Relaxed structures: ZrV2CN2

Films of ZrV2CN2 with (11-20) faces were cut to different thicknesses. Each has the bulk's composition, and bare surfaces. The in-plane lattice was held at the bulk's, and all atoms relaxed.

ZrV2CN2 (P3m1), relaxed in PBEsol:
{"group": "P3m1", "cell": {"a": 3.03, "c": 7.33}, "sites": [["C", "1b", "1/3", "2/3", 0.3589], ["N", "1a", 0, 0, 0.9751], ["N", "1c", "2/3", "1/3", 0.6711], ["V", "1a", 0, 0, 0.5106], ["V", "1b", "1/3", "2/3", 0.8179], ["Zr", "1c", "2/3", "1/3", 0.1665]]}

The (11-20) surface of ZrV2CN2 (P3m1), 4.5 Å film, relaxed in PBEsol:
18
Lattice="7.3304 0 0 0 5.2486 0 0 0 16.0309" pbc="T T F"
C 4.625 1.076 6.419
Zr 6.172 4.268 6.461
N 0.185 2.533 6.56
N 2.433 4.382 6.597
V 1.351 0.707 6.842
V 3.555 2.743 6.787
V 3.699 0.135 8.015
Zr 6.13 1.695 8.015
N 2.466 1.778 8.015
V 1.192 3.483 8.015
C 4.842 3.607 8.015
N 0.008 5.121 8.015
V 1.351 0.707 9.189
V 3.555 2.743 9.243
N 2.433 4.382 9.434
N 0.185 2.533 9.471
C 4.625 1.076 9.612
Zr 6.172 4.268 9.57

The (11-20) surface of ZrV2CN2 (P3m1), 4.5 Å film, relaxed in r2SCAN:
18
Lattice="7.3805 0 0 0 5.2888 0 0 0 16.0309" pbc="T T F"
C 4.625 1.114 6.42
Zr 6.242 4.275 6.437
N 0.153 2.57 6.564
N 2.454 4.397 6.594
V 1.37 0.664 6.85
V 3.581 2.771 6.811
V 3.744 0.176 8.015
Zr 6.185 1.702 8.015
N 2.461 1.791 8.015
V 1.216 3.543 8.015
C 4.905 3.658 8.015
N 7.369 5.15 8.015
V 1.37 0.664 9.181
V 3.581 2.771 9.22
N 2.454 4.397 9.437
N 0.153 2.57 9.467
C 4.625 1.114 9.611
Zr 6.242 4.275 9.594

The (11-20) surface of ZrV2CN2 (P3m1), 6.1 Å film, relaxed in PBEsol:
24
Lattice="7.3304 0 0 0 5.2486 0 0 0 17.5464" pbc="T T F"
Zr 6.134 4.358 6.425
C 4.651 0.965 6.456
N 0.189 2.606 6.534
N 2.429 4.37 6.543
V 3.495 2.711 6.847
V 1.394 0.725 6.854
V 1.258 3.449 7.844
V 3.669 0.059 7.87
Zr 6.118 1.753 7.941
C 4.788 3.573 7.954
N 0.096 5.157 7.962
N 2.433 1.765 8.078
N 2.433 4.39 9.468
C 4.788 0.949 9.592
N 0.096 2.533 9.584
Zr 6.118 4.377 9.605
V 1.258 0.825 9.702
V 3.669 2.683 9.676
V 3.495 0.086 10.7
V 1.394 3.349 10.693
N 2.429 1.746 11.003
N 0.189 5.23 11.012
Zr 6.134 1.733 11.121
C 4.651 3.59 11.091

The (11-20) surface of ZrV2CN2 (P3m1), 6.1 Å film, relaxed in r2SCAN:
24
Lattice="7.3805 0 0 0 5.2888 0 0 0 17.5464" pbc="T T F"
Zr 6.171 4.417 6.396
C 4.688 0.966 6.452
N 0.17 2.669 6.543
N 2.458 4.382 6.516
V 1.428 0.669 6.829
V 3.513 2.738 6.839
V 3.696 0.064 7.844
V 1.267 3.462 7.813
Zr 6.156 1.78 7.937
C 4.822 3.607 7.937
N 0.097 5.202 7.955
N 2.436 1.777 8.059
N 2.436 4.422 9.487
C 4.822 0.962 9.61
N 0.097 2.557 9.592
Zr 6.156 4.424 9.609
V 1.267 0.818 9.733
V 3.696 2.708 9.702
V 3.513 0.094 10.708
V 1.428 3.313 10.717
N 0.17 0.024 11.004
N 2.458 1.738 11.03
C 4.688 3.611 11.095
Zr 6.171 1.773 11.15

The (11-20) surface of ZrV2CN2 (P3m1), 7.6 Å film, relaxed in PBEsol:
30
Lattice="7.3304 0 0 0 5.2486 0 0 0 19.0619" pbc="T T F"
C 4.637 0.995 6.411
Zr 5.969 4.418 6.389
N 0.217 2.583 6.534
N 2.453 4.31 6.551
V 1.453 0.622 6.822
V 3.503 2.661 6.828
V 1.159 3.394 7.777
Zr 6.085 1.744 7.903
N 0.094 5.163 7.887
V 3.616 0.024 7.995
C 4.786 3.566 7.968
N 2.453 1.787 8.086
V 1.475 0.947 9.531
C 4.769 0.955 9.531
N 0.193 2.58 9.531
V 3.687 2.881 9.531
N 2.482 4.442 9.531
Zr 6.174 4.388 9.531
N 2.453 1.787 10.976
V 3.616 0.024 11.066
C 4.786 3.566 11.094
Zr 6.085 1.744 11.159
N 0.094 5.163 11.174
V 1.159 3.394 11.285
V 1.453 0.622 12.24
V 3.503 2.661 12.234
N 0.217 2.583 12.528
N 2.453 4.31 12.511
C 4.637 0.995 12.651
Zr 5.969 4.418 12.673

The (11-20) surface of ZrV2CN2 (P3m1), 7.6 Å film, relaxed in r2SCAN:
30
Lattice="7.3805 0 0 0 5.2888 0 0 0 19.0619" pbc="T T F"
C 4.672 1.008 6.391
Zr 5.984 4.484 6.358
N 0.206 2.635 6.536
N 2.483 4.317 6.534
V 1.487 0.575 6.802
V 3.529 2.673 6.824
V 1.161 3.411 7.752
Zr 6.12 1.766 7.892
N 0.093 5.21 7.872
V 3.638 0.02 7.984
C 4.824 3.597 7.952
N 2.464 1.803 8.074
V 1.495 0.942 9.531
C 4.813 0.968 9.531
N 0.188 2.597 9.531
V 3.718 2.92 9.531
Zr 6.214 4.426 9.531
N 2.505 4.481 9.531
N 2.464 1.803 10.988
V 3.638 0.02 11.078
C 4.824 3.597 11.11
Zr 6.12 1.766 11.17
N 0.093 5.21 11.189
V 1.161 3.411 11.31
V 3.529 2.673 12.238
V 1.487 0.575 12.26
N 0.206 2.635 12.526
N 2.483 4.317 12.528
C 4.672 1.008 12.671
Zr 5.984 4.484 12.704

The (11-20) surface of ZrV2CN2 (P3m1), 9.1 Å film, relaxed in PBEsol:
36
Lattice="7.3304 0 0 0 5.2486 0 0 0 20.5773" pbc="T T F"
Zr 6.001 4.432 6.401
C 4.581 0.972 6.455
N 0.179 2.587 6.492
N 2.467 4.322 6.564
V 1.455 0.647 6.825
V 3.494 2.657 6.852
V 1.149 3.417 7.716
Zr 6.087 1.745 7.892
N 0.111 5.178 7.907
C 4.775 3.555 7.965
V 3.612 0.006 8.085
N 2.408 1.795 8.09
C 4.775 0.914 9.537
N 0.199 2.616 9.483
Zr 6.168 4.385 9.495
V 1.394 0.921 9.617
V 3.651 2.677 9.569
N 2.47 4.413 9.561
V 3.651 0.053 11.009
N 2.47 1.789 11.017
V 1.394 3.545 10.96
C 4.775 3.538 11.041
Zr 6.168 1.761 11.083
N 0.199 5.24 11.095
V 3.612 2.63 12.492
N 2.408 4.42 12.487
C 4.775 0.931 12.612
N 0.111 2.553 12.67
Zr 6.087 4.369 12.685
V 1.149 0.792 12.861
V 3.494 0.033 13.726
V 1.455 3.271 13.752
N 2.467 1.698 14.013
C 4.581 3.596 14.122
N 0.179 5.211 14.086
Zr 6.001 1.807 14.177

The (11-20) surface of ZrV2CN2 (P3m1), 9.1 Å film, relaxed in r2SCAN:
36
Lattice="7.3805 0 0 0 5.2888 0 0 0 20.5773" pbc="T T F"
C 4.612 0.979 6.423
Zr 6.007 4.499 6.351
N 0.164 2.637 6.48
N 2.493 4.32 6.543
V 1.493 0.59 6.793
V 3.517 2.666 6.842
V 1.143 3.423 7.682
Zr 6.115 1.765 7.865
C 4.814 3.587 7.939
N 0.108 5.219 7.872
N 2.417 1.806 8.069
V 3.632 5.274 8.079
C 4.818 0.927 9.531
N 0.194 2.638 9.481
Zr 6.216 4.421 9.481
V 1.426 0.957 9.613
V 3.69 2.715 9.568
N 2.495 4.466 9.562
V 3.69 0.071 11.009
N 2.495 1.821 11.015
V 1.426 3.602 10.964
C 4.818 3.571 11.047
Zr 6.216 1.776 11.097
N 0.194 5.282 11.096
V 3.632 2.63 12.498
N 2.417 4.45 12.508
C 4.814 0.942 12.639
N 0.108 2.575 12.705
Zr 6.115 4.41 12.712
V 1.143 0.779 12.895
V 3.517 0.022 13.736
V 1.493 3.234 13.785
N 2.493 1.676 14.034
N 0.164 5.281 14.097
Zr 6.007 1.855 14.227
C 4.612 3.623 14.154
